Relaxed structures: BaNiO3

In BaNiO3, one Ba atom in 6 was replaced by Na or Eu. All runs used one cell of 30 atoms, in which the atoms and the lattice relaxed.

BaNiO3 (P63/mmc), relaxed in PBEsol (our DFT code):
{"group": "P6_3/mmc", "cell": {"a": 5.585, "c": 4.778}, "sites": [["Ba", "2c", "1/3", "2/3", 0.25], ["Ni", "2a", 0, 0, 0], ["O", "6h", 0.1484, 0.2968, 0.75]]}

BaNiO3 (P63/mmc), relaxed in SOGGA (VASP):
{"group": "P6_3/mmc", "cell": {"a": 5.567, "c": 4.765}, "sites": [["Ba", "2c", "1/3", "2/3", 0.25], ["Ni", "2a", 0, 0, 0], ["O", "6h", 0.1491, 0.2982, 0.75]]}

BaNiO3 (P63/mmc), relaxed in HISS (our DFT code):
{"group": "P6_3/mmc", "cell": {"a": 5.625, "c": 4.74}, "sites": [["Ba", "2d", "1/3", "2/3", 0.75], ["Ni", "2a", 0, 0, 0], ["O", "6h", 0.1444, 0.2888, 0.25]]}

BaNiO3 (P63/mmc), relaxed in rev-vdW-DF2 (CP2K):
{"group": "P6_3/mmc", "cell": {"a": 5.685, "c": 4.823}, "sites": [["Ba", "2d", "1/3", "2/3", 0.75], ["Ni", "2a", 0, 0, 0], ["O", "6h", 0.1478, 0.2957, 0.25]]}

Na substituting for Ba in BaNiO3 (P63/mmc), 1 in 6, relaxed in PBEsol (our DFT code):
{"group": "R32", "cell": {"a": 9.612, "c": 14.35}, "sites": [["Ba", "6c", 0, 0, 0.166], ["Ba", "9d", 0, 0.3372, 0], ["Na", "3b", 0, 0, 0.5], ["Ni", "18f", 0.0007, 0.67, 0.5832], ["O", "9d", 0, 0.8155, 0], ["O", "9e", 0, 0.5209, 0.5], ["O", "18f", 0.0001, 0.8144, 0.6689], ["O", "18f", 0.0036, 0.5187, 0.1661]]}

Na substituting for Ba in BaNiO3 (P63/mmc), 1 in 6, relaxed in SOGGA (VASP):
{"group": "R32", "cell": {"a": 9.576, "c": 14.314}, "sites": [["Ba", "6c", 0, 0, 0.1661], ["Ba", "9d", 0, 0.3369, 0], ["Na", "3b", 0, 0, 0.5], ["Ni", "18f", 0.0007, 0.67, 0.5832], ["O", "9d", 0, 0.8162, 0], ["O", "9e", 0, 0.5202, 0.5], ["O", "18f", 0, 0.8152, 0.6689], ["O", "18f", 0.0039, 0.518, 0.1661]]}

Na substituting for Ba in BaNiO3 (P63/mmc), 1 in 6, relaxed in r2SCAN (our DFT code):
{"group": "R32", "cell": {"a": 9.718, "c": 14.342}, "sites": [["Ba", "6c", 0, 0, 0.1663], ["Ba", "9d", 0, 0.3371, 0], ["Na", "3b", 0, 0, 0.5], ["Ni", "18f", 0.0005, 0.67, 0.5832], ["O", "9d", 0, 0.8136, 0], ["O", "9e", 0, 0.5226, 0.5], ["O", "18f", 0.0002, 0.813, 0.3311], ["O", "18f", 0.0038, 0.5203, 0.1662]]}

Eu substituting for Ba in BaNiO3 (P63/mmc), 1 in 6, spin-polarized, relaxed in PBEsol (our DFT code) (doubtful: the result may have an error that comes from the set-up or the analysis):
{"group": "R3", "cell": {"a": 9.568, "c": 14.423}, "sites": [["Ba", "3a", 0, 0, 0.0732], ["Ba", "3a", 0, 0, 0.4067], ["Ba", "9b", 0.0009, 0.3393, 0.5707], ["Eu", "3a", 0, 0, 0.7123], ["Ni", "9b", 0.0072, 0.6674, 0.3383], ["Ni", "9b", 0.0079, 0.6716, 0.505], ["O", "9b", 0.002, 0.825, 0.5889], ["O", "9b", 0.0027, 0.8133, 0.2541], ["O", "9b", 0.0162, 0.5237, 0.4222], ["O", "9b", 0.143, 0.8077, 0.0877], ["O", "9b", 0.1515, 0.6723, 0.5924], ["O", "9b", 0.1619, 0.8165, 0.4203]]}

Eu substituting for Ba in BaNiO3 (P63/mmc), 1 in 6, spin-polarized, relaxed in r2SCAN (our DFT code) (doubtful: the result may have an error that comes from the set-up or the analysis):
{"group": "R3", "cell": {"a": 9.679, "c": 14.376}, "sites": [["Ba", "3a", 0, 0, 0.0796], ["Ba", "3a", 0, 0, 0.7454], ["Ba", "9b", 0.0011, 0.3396, 0.2432], ["Eu", "3a", 0, 0, 0.3845], ["Ni", "9b", 0.0071, 0.6673, 0.0052], ["Ni", "9b", 0.0075, 0.6715, 0.1719], ["O", "9b", 0.0022, 0.8235, 0.2558], ["O", "9b", 0.0029, 0.8119, 0.9209], ["O", "9b", 0.0149, 0.5245, 0.0893], ["O", "9b", 0.1418, 0.8065, 0.7543], ["O", "9b", 0.15, 0.6724, 0.259], ["O", "9b", 0.1598, 0.8151, 0.0874]]}
